Crystal record: LuAuOSe (Cmme)

LuAuOSe was derived from YAuOSe (Cmme) by replacing Y by Lu.

How was it computed?
r2SCAN: meta-GGA DFT (our DFT code), gave the structure
HSE06: hybrid DFT (our DFT code), relaxed for itself
PBEsol: plane-wave DFT (our DFT code), relaxed for itself
r2SCAN+SOC: meta-GGA DFT (our DFT code), at the r2SCAN geometry

Computing times, on virtual CPUs of a shared AMD EPYC server
Method | k-points | One run
r2SCAN (our DFT code) | 10×10×4 | 98 s on 1 CPU
PBEsol (our DFT code) | 10×10×4 | 69 s on 1 CPU
rMS-RPBEl (VASP) | 10×10×4 | not given
r2SCAN+SOC (our DFT code) | 10×10×4 | 84 s on 4 CPUs
HSE03 (VASP) | 5×5×2 | not given
HSE06 (our DFT code) | 10×10×4 | 48 s on 12 CPUs
One run is the wall time to compute the 8-atom cell from scratch, at fixed geometry with those k-points, plus any analysis of its bands, orbitals and charges, which differs between methods.

Where are the atoms?
The crystal is orthorhombic (Cmme). Its primitive cell in extended XYZ format, in Å:
8
Lattice="2.748 -2.7612 0 2.748 2.7612 0 0 0 9.5766" pbc="T T T"
O 4.122 0 4.788
O 1.374 0 4.788
Se 2.748 1.381 7.436
Se 2.748 -1.381 2.14
Lu 2.748 1.381 3.728
Lu 2.748 -1.381 5.849
Au 1.374 -1.381 0
Au 1.374 1.381 0

Lu has 4 O at 2.22 Å.

What is known of its stability?
At 0 K, r2SCAN finds no imaginary vibration at the zone centre.

What does the calculation predict?
Property | Method and value
Band gap (eV) | r2SCAN gives 0.70, HSE06 gives 1.09, PBEsol gives 0.30, r2SCAN+SOC gives 0.53
Formation energy (eV/atom) | r2SCAN gives −2.040, HSE06 gives −1.954, PBEsol gives −1.857
Volume per atom (Å³) | r2SCAN gives 18.17, HSE06 gives 18.32, PBEsol gives 17.68
Bulk modulus (GPa) | PBEsol gives 97
Harmonic-mean electron mass (m_e) | r2SCAN gives 0.845, HSE06 gives 0.798, r2SCAN+SOC gives 0.840
Harmonic-mean hole mass (m_e) | r2SCAN gives 0.28

In r2SCAN the gap is indirect; the valence edge is mainly Au d and Se p. The machine-learned potential MACE-MPA-0 disagrees on the bulk modulus, giving 56 GPa.